Hf2ZrS2TeSe3 (Cm)

Hf2ZrS2TeSe3 was derived from Hf2ZrS2Se4 (C2/m; itself made from HfSe2 by substitution) by replacing 25% of the Se by Te in an ordered pattern.

How was it computed?
Our DFT code relaxed the cell in r2SCAN+D3(BJ), with our DFT code's soft PAW datasets, plane waves to 500 eV, Gaussian smearing of 0.1 eV. That geometry also served for the hybrid HSE06+D3(BJ) (our DFT code). A copy was also relaxed with rVV10 (our DFT code).

Computing times, on virtual CPUs of a shared AMD EPYC server
Method | k-points | One run
r2SCAN+D3(BJ) (our DFT code) | 9×9×4 | 2.6 min on 2 CPUs
r2SCAN+D3(BJ) (VASP) | 9×9×4 | not given
rVV10 (our DFT code) | 9×9×4 | 3.2 min on 1 CPU
rMS-RPBEl (VASP) | 9×9×4 | not given
HSE06+D3(BJ) (our DFT code) | 9×9×4 | 2 min on 16 CPUs
One run is the wall time to compute the 9-atom cell from scratch, at fixed geometry with those k-points, plus any analysis of its bands, orbitals and charges, which differs between methods.

Spin-orbit coupling is left out of the properties listed below, though the crystal holds Te. The formation energy's elemental references include the S8 molecule.

What does the calculation predict?
Property | Method and value
Band gap (eV) | r2SCAN+D3(BJ) gives 0.33, HSE06+D3(BJ) gives 0.63, rVV10 gives 0.07
Formation energy (eV/atom) | r2SCAN+D3(BJ) gives −1.571, rVV10 gives −1.334
Volume per atom (Å³) | r2SCAN+D3(BJ) gives 25.77, rVV10 gives 26.21

In r2SCAN+D3(BJ) the gap is indirect; the valence edge is mainly Te p and Se p; the conduction edge is mainly Hf d and Zr d.

What is known of its stability?
Its r2SCAN+D3(BJ) energy of mixing from Hf2ZrS2Se4 and Hf2ZrS2Te4 in the C2/m structure is +7 meV/atom.

Where are the atoms?
data_Hf2ZrS2TeSe3
_symmetry_space_group_name_H-M 'Cm'
_symmetry_Int_Tables_number 8
_cell_length_a 14.245
_cell_length_b 3.761
_cell_length_c 9.052
_cell_angle_alpha 90
_cell_angle_beta 106.95
_cell_angle_gamma 90
loop_
_atom_site_label
_atom_site_fract_x
_atom_site_fract_y
_atom_site_fract_z
S1 0.8528 0 0.4792
S2 0.1489 0 0.5148
Te1 0.7934 0 0.8693
Se1 0.1972 0 0.144
Se2 0.4772 0 0.1992
Se3 0.5246 0 0.8003
Zr1 0.0041 0 0.0014
Hf1 0.6688 0 0.338
Hf2 0.3331 0 0.6538